Triclinic Bi2CrInS3O3 from first principles

This crystal was derived from Bi2CrGaO6 (R3) by replacing Ga by In, then replacing 50% of the O by S in an ordered pattern.

How was it computed?
r2SCAN: meta-GGA DFT (our DFT code), gave the structure
HSE06: hybrid DFT (our DFT code), relaxed for itself

Computing times, on virtual CPUs of a shared Intel Xeon server
Method | k-points | One run
r2SCAN (our DFT code) | 5×5×5 | 2.9 min on 6 CPUs
MS0 (VASP) | 5×5×5 | not given
HSE06 (our DFT code) | 2×2×2 | 2.8 min on 1 CPU
HISS (our DFT code) | 3×3×3 | 7.7 min on 2 CPUs
PBEsol+DMFT (w2dynamics) | 6×6×6 | not given
One run is the wall time to compute the 10-atom cell from scratch, at fixed geometry with those k-points, plus any analysis of its bands, orbitals and charges, which differs between methods. Semilocal runs correct the energies, forces and stresses of HSE06 (our DFT code) and HISS (our DFT code) for a coarse k-mesh, and a single run's time leaves them out. DMFT's k-points and times are for primitive cells, which can have fewer atoms, and one run covers its bands and all the iterations of its loop.

An atom moved by 0.9 Å as the cell relaxed, so its bonds may not be those that it was built with. The cell's proportions changed by 37% as it relaxed. Spin-orbit coupling is left out of the properties listed below, though the crystal holds Bi. The formation energy's elemental references include the S8 molecule. The HSE06 k-mesh is coarse, which can put its gap about 0.1 eV off. Bulk Bi2CrInS3O3 was computed with parallel spins. At its relaxed geometry under PBEsol, the lower of two antiparallel starts ends within 15 meV per magnetic atom, so the true order is left open.

Where are the atoms?
The crystal is triclinic (P1). Its primitive cell in JSON:
{"lattice_angstrom": [[3.1155, 1.3933, 4.8137], [-3.6988, 0.8613, 5.3481], [-0.749, -4.1423, 5.7396]], "species": ["S", "S", "S", "O", "O", "O", "Cr", "In", "Bi", "Bi"], "fractional": [[0.9855, 0.5458, 0.5245], [0.9891, 0.4703, 0.1061], [0.5423, 0.0733, 0.0672], [0.467, 0.5978, 0.0779], [0.4952, 0.0995, 0.5625], [0.0865, 0.9886, 0.6052], [0.3093, 0.2547, 0.3147], [0.788, 0.7893, 0.7269], [0.1162, 0.9482, 0.9255], [0.5369, 0.5483, 0.4054]]}

What is known of its stability?
At 0 K, r2SCAN finds no imaginary vibration at the zone centre.

What does the calculation predict?
Method | Band gap (eV) | Formation energy (eV/atom) | Spin moment per atom (μB) | Volume per atom (Å³)
r2SCAN | 1.13 | −1.099 | 0.30 | 18.53
HSE06 | 1.96 | −0.981 | 0.30 | 18.94

Local-orbital LDA in the program CP2K disagrees on the band gap, giving 0.30 eV. PBEsol in our DFT code disagrees on the band gap, giving 0.35 eV. r2SCAN+rVV10 in our DFT code has no result, as its relaxation didn't settle in 14 steps. Dynamical mean-field theory (PBEsol+DMFT in w2dynamics; U = 5.7 eV and J = 0.7 eV on Cr d; a static U of 8 eV on O p and 3 eV on S p) describes the paramagnet at 600 K. Such results depend on U and J, and a gap is typically 0.6 eV off. The paramagnet is an insulator, whose states are 57% Cr d just below the gap and 58% just above. It has a gap of about 1.2 eV and unscreened d moments of up to 3.0 μB.